Relaxed structures: Ca3PdAl3Ge2

In Ca3PdAl3Ge2, one Ge atom in 6 was replaced by Si, Ga or As. All runs used one cell of 27 atoms, in which the atoms and the lattice relaxed.

Ca3PdAl3Ge2 (P31m), relaxed in r2SCAN:
{"group": "P31m", "cell": {"a": 6.948, "c": 4.389}, "sites": [["Al", "3c", 0, 0.2317, 0.5], ["Ca", "3c", 0, 0.5755, 0.0001], ["Ge", "2b", "1/3", "2/3", 0.5], ["Pd", "1a", 0, 0, 0.9999]]}

Ca3PdAl3Ge2 (P31m), relaxed in PBEsol:
{"group": "P31m", "cell": {"a": 6.907, "c": 4.345}, "sites": [["Al", "3c", 0, 0.7673, 0.5], ["Ca", "3c", 0, 0.4247, 0.9999], ["Ge", "2b", "1/3", "2/3", 0.5], ["Pd", "1a", 0, 0, 0.0002]]}

Ca3PdAl3Ge2 (P31m), relaxed in HSE06:
{"group": "P31m", "cell": {"a": 6.956, "c": 4.396}, "sites": [["Al", "3c", 0, 0.7677, 0.5], ["Ca", "3c", 0, 0.4248, 0.9999], ["Ge", "2b", "1/3", "2/3", 0.5], ["Pd", "1a", 0, 0, 0.0001]]}

Si substituting for Ge in Ca3PdAl3Ge2 (P31m), 1 in 6, relaxed in r2SCAN:
{"group": "R3", "cell": {"a": 12.017, "c": 13.17}, "sites": [["Al", "9b", 0.0762, 0.8235, 0.5002], ["Al", "9b", 0.0767, 0.8203, 0.8333], ["Al", "9b", 0.0769, 0.5893, 0.8331], ["Ca", "9b", 0.1915, 0.0502, 0.3331], ["Ca", "9b", 0.1916, 0.4746, 0.6665], ["Ca", "9b", 0.1918, 0.0503, 0.667], ["Ge", "3a", 0, 0, 0.1664], ["Ge", "3a", 0, 0, 0.8335], ["Ge", "9b", 0.0006, 0.3337, 0.1667], ["Pd", "9b", 0.0002, 0.6668, 0.3334], ["Si", "3a", 0, 0, 0.5001]]}

Si substituting for Ge in Ca3PdAl3Ge2 (P31m), 1 in 6, relaxed in PBEsol:
{"group": "R3", "cell": {"a": 11.945, "c": 13.036}, "sites": [["Al", "9b", 0.0764, 0.8239, 0.5002], ["Al", "9b", 0.077, 0.8211, 0.8333], ["Al", "9b", 0.0773, 0.589, 0.8331], ["Ca", "9b", 0.1914, 0.0499, 0.3333], ["Ca", "9b", 0.1916, 0.4746, 0.6665], ["Ca", "9b", 0.1916, 0.0501, 0.6668], ["Ge", "3a", 0, 0, 0.1664], ["Ge", "3a", 0, 0, 0.8335], ["Ge", "9b", 0.0004, 0.3336, 0.1667], ["Pd", "9b", 0.0002, 0.6669, 0.3334], ["Si", "3a", 0, 0, 0.5001]]}

Si substituting for Ge in Ca3PdAl3Ge2 (P31m), 1 in 6, relaxed in HSE06:
{"group": "R3", "cell": {"a": 12.03, "c": 13.187}, "sites": [["Al", "9b", 0.0763, 0.8238, 0.1669], ["Al", "9b", 0.077, 0.8208, 0.4999], ["Al", "9b", 0.0771, 0.5892, 0.4998], ["Ca", "9b", 0.1913, 0.0499, 0], ["Ca", "9b", 0.1915, 0.4746, 0.3332], ["Ca", "9b", 0.1916, 0.0501, 0.3335], ["Ge", "3a", 0, 0, 0.5002], ["Ge", "3a", 0, 0, 0.833], ["Ge", "9b", 0.0005, 0.3337, 0.8333], ["Pd", "9b", 0.0003, 0.6669, 0], ["Si", "3a", 0, 0, 0.1668]]}

Ga substituting for Ge in Ca3PdAl3Ge2 (P31m), 1 in 6, relaxed in r2SCAN:
{"group": "R3", "cell": {"a": 12.045, "c": 13.204}, "sites": [["Al", "9b", 0.0754, 0.8194, 0.8334], ["Al", "9b", 0.0768, 0.8223, 0.5002], ["Al", "9b", 0.0773, 0.8218, 0.1664], ["Ca", "9b", 0.1912, 0.473, 0.3346], ["Ca", "9b", 0.1913, 0.4734, 0.9991], ["Ca", "9b", 0.1915, 0.0502, 0.9996], ["Ga", "3a", 0, 0, 0.5004], ["Ge", "3a", 0, 0, 0.1669], ["Ge", "3a", 0, 0, 0.8328], ["Ge", "9b", 0.0001, 0.3329, 0.1666], ["Pd", "9b", 0.0004, 0.6661, 0.6667]]}

Ga substituting for Ge in Ca3PdAl3Ge2 (P31m), 1 in 6, relaxed in PBEsol:
{"group": "R3", "cell": {"a": 11.979, "c": 13.058}, "sites": [["Al", "9b", 0.076, 0.8204, 0.5], ["Al", "9b", 0.0773, 0.8225, 0.1668], ["Al", "9b", 0.0775, 0.8223, 0.8332], ["Ca", "9b", 0.1909, 0.473, 0.001], ["Ca", "9b", 0.1911, 0.4734, 0.6659], ["Ca", "9b", 0.1914, 0.05, 0.6664], ["Ga", "3a", 0, 0, 0.167], ["Ge", "3a", 0, 0, 0.4992], ["Ge", "3a", 0, 0, 0.8339], ["Ge", "9b", 0.0004, 0.3336, 0.5], ["Pd", "9b", 0.0004, 0.6662, 0.3334]]}

Ga substituting for Ge in Ca3PdAl3Ge2 (P31m), 1 in 6, relaxed in HSE06:
{"group": "R3", "cell": {"a": 12.064, "c": 13.235}, "sites": [["Al", "9b", 0.0754, 0.8198, 0.8335], ["Al", "9b", 0.0772, 0.8224, 0.5001], ["Al", "9b", 0.0772, 0.8223, 0.1665], ["Ca", "9b", 0.1909, 0.4727, 0.3347], ["Ca", "9b", 0.1911, 0.4733, 0.9989], ["Ca", "9b", 0.1913, 0.0499, 0.9997], ["Ga", "3a", 0, 0, 0.5004], ["Ge", "3a", 0, 0, 0.167], ["Ge", "3a", 0, 0, 0.8326], ["Ge", "9b", 0.0001, 0.3328, 0.1666], ["Pd", "9b", 0.0004, 0.666, 0.6668]]}

As substituting for Ge in Ca3PdAl3Ge2 (P31m), 1 in 6, relaxed in r2SCAN:
{"group": "R3", "cell": {"a": 12.067, "c": 13.08}, "sites": [["Al", "9b", 0.0701, 0.5875, 0.1667], ["Al", "9b", 0.0766, 0.8205, 0.1669], ["Al", "9b", 0.0773, 0.5859, 0.4997], ["As", "3a", 0, 0, 0.4998], ["Ca", "9b", 0.1914, 0.0504, 0.0004], ["Ca", "9b", 0.1914, 0.4746, 0.0013], ["Ca", "9b", 0.1916, 0.4749, 0.3316], ["Ge", "3a", 0, 0, 0.1679], ["Ge", "3a", 0, 0, 0.8324], ["Ge", "9b", 0.0003, 0.334, 0.5], ["Pd", "9b", 0.0008, 0.6669, 0.3334]]}

As substituting for Ge in Ca3PdAl3Ge2 (P31m), 1 in 6, relaxed in PBEsol:
{"group": "R3", "cell": {"a": 11.989, "c": 12.958}, "sites": [["Al", "9b", 0.0715, 0.5871, 0.1668], ["Al", "9b", 0.0771, 0.8214, 0.1668], ["Al", "9b", 0.0774, 0.5861, 0.4998], ["As", "3a", 0, 0, 0.4998], ["Ca", "9b", 0.1914, 0.0503, 0.0003], ["Ca", "9b", 0.1915, 0.4748, 0.0011], ["Ca", "9b", 0.1916, 0.4749, 0.3319], ["Ge", "3a", 0, 0, 0.1677], ["Ge", "3a", 0, 0, 0.8325], ["Ge", "9b", 0.0004, 0.3334, 0.8333], ["Pd", "9b", 0.0008, 0.667, 0.3334]]}

As substituting for Ge in Ca3PdAl3Ge2 (P31m), 1 in 6, relaxed in HSE06:
{"group": "R3", "cell": {"a": 12.074, "c": 13.099}, "sites": [["Al", "9b", 0.0708, 0.5873, 0.1668], ["Al", "9b", 0.0769, 0.8209, 0.1667], ["Al", "9b", 0.0773, 0.5857, 0.4997], ["As", "3a", 0, 0, 0.4998], ["Ca", "9b", 0.1914, 0.0502, 0.0004], ["Ca", "9b", 0.1914, 0.4748, 0.0013], ["Ca", "9b", 0.1915, 0.475, 0.3316], ["Ge", "3a", 0, 0, 0.1678], ["Ge", "3a", 0, 0, 0.8325], ["Ge", "9b", 0.0002, 0.3339, 0.5], ["Pd", "9b", 0.0009, 0.667, 0.3334]]}
